Relaxed structures: ZrHfO4

In ZrHfO4, every O atom was replaced by S or Se. Each began in the structure of ZrHfO4, and the atoms and the lattice relaxed within its symmetry.

ZrHfO4 (Pmmn), relaxed in LDA (VASP):
{"group": "Pmmn", "origin": 2, "cell": {"a": 3.545, "b": 3.545, "c": 10.189}, "sites": [["Hf", "2a", 0.25, 0.25, 0.3759], ["O", "2b", 0.25, 0.75, 0.2307], ["O", "2b", 0.25, 0.75, 0.4785], ["O", "2b", 0.25, 0.75, 0.7266], ["O", "2b", 0.25, 0.75, 0.9789], ["Zr", "2a", 0.25, 0.25, 0.8742]]}

ZrHfS4 (Pmmn), unstable to distortion according to a learned potential, relaxed in LDA (VASP):
{"group": "Pmmn", "origin": 2, "cell": {"a": 4.321, "b": 4.322, "c": 12.508}, "sites": [["Hf", "2a", 0.25, 0.25, 0.6246], ["S", "2b", 0.25, 0.75, 0.2289], ["S", "2b", 0.25, 0.75, 0.4768], ["S", "2b", 0.25, 0.75, 0.7256], ["S", "2b", 0.25, 0.75, 0.9778], ["Zr", "2a", 0.25, 0.25, 0.1255]]}

ZrHfSe4 (Pmmn), unstable to distortion according to a learned potential, relaxed in LDA (VASP):
{"group": "Pmmn", "origin": 2, "cell": {"a": 4.543, "b": 4.543, "c": 13.151}, "sites": [["Hf", "2a", 0.25, 0.25, 0.6247], ["Se", "2b", 0.25, 0.75, 0.2293], ["Se", "2b", 0.25, 0.75, 0.4774], ["Se", "2b", 0.25, 0.75, 0.7265], ["Se", "2b", 0.25, 0.75, 0.9784], ["Zr", "2a", 0.25, 0.25, 0.1253]]}

ZrHfSe4 (Pmmn), unstable to distortion according to a learned potential, relaxed in PBE (SIESTA):
{"group": "Pmmn", "origin": 2, "cell": {"a": 4.644, "b": 4.651, "c": 13.548}, "sites": [["Hf", "2a", 0.25, 0.25, 0.3756], ["Se", "2b", 0.25, 0.75, 0.2264], ["Se", "2b", 0.25, 0.75, 0.4749], ["Se", "2b", 0.25, 0.75, 0.7238], ["Se", "2b", 0.25, 0.75, 0.9751], ["Zr", "2a", 0.25, 0.25, 0.8746]]}
